Relaxed structures: In3GaTe2Se2

Biaxial strain was applied to In3GaTe2Se2 in the (010) plane. Positive strain is tensile. Indices refer to the conventional cell of the ordered crystal (C2). On the tetragonal axes of the simpler crystal in which Se and Te aren't told apart, (010) is of the type {100}. The atoms and the rest of the lattice relaxed, so that the only stress is the imposed one.

In3GaTe2Se2 (C2), +0.75% biaxial strain in the (010) plane, relaxed in PBEsol (VASP):
{"group": "C2", "cell": {"a": 10.612, "b": 8.122, "c": 6.72, "beta": 129.22}, "sites": [["Ga", "2b", 0, 0.505, 0.5], ["In", "2a", 0, 0.021, 0], ["In", "2a", 0, 0.5142, 0], ["In", "2b", 0, 0.98, 0.5], ["Se", "4c", 0.1663, 0.6712, 0.4399], ["Te", "4c", 0.1833, 0.3187, 0.9183]]}

In3GaTe2Se2 (C2), +1.5% biaxial strain in the (010) plane, relaxed in PBEsol (VASP):
{"group": "C2", "cell": {"a": 10.691, "b": 8.079, "c": 6.77, "beta": 129.22}, "sites": [["Ga", "2b", 0, 0.5047, 0.5], ["In", "2a", 0, 0.0203, 0], ["In", "2a", 0, 0.515, 0], ["In", "2b", 0, 0.9793, 0.5], ["Se", "4c", 0.1652, 0.6711, 0.4391], ["Te", "4c", 0.1822, 0.3192, 0.9177]]}

In3GaTe2Se2 (C2), +2.25% biaxial strain in the (010) plane, relaxed in PBEsol (VASP):
{"group": "C2", "cell": {"a": 10.77, "b": 8.037, "c": 6.82, "beta": 129.22}, "sites": [["Ga", "2b", 0, 0.5044, 0.5], ["In", "2a", 0, 0.0198, 0], ["In", "2a", 0, 0.5157, 0], ["In", "2b", 0, 0.9784, 0.5], ["Se", "4c", 0.1639, 0.671, 0.4381], ["Te", "4c", 0.1811, 0.3198, 0.9171]]}

In3GaTe2Se2 (C2), +2.25% biaxial strain in the (010) plane, other dimensions held, relaxed in PBEsol (VASP):
{"group": "C2", "cell": {"a": 10.77, "b": 8.168, "c": 6.82, "beta": 129.22}, "sites": [["Ga", "2b", 0, 0.5037, 0.5], ["In", "2a", 0, 0.0256, 0], ["In", "2a", 0, 0.5159, 0], ["In", "2b", 0, 0.9735, 0.5], ["Se", "4c", 0.163, 0.6692, 0.4379], ["Te", "4c", 0.1805, 0.3215, 0.9169]]}
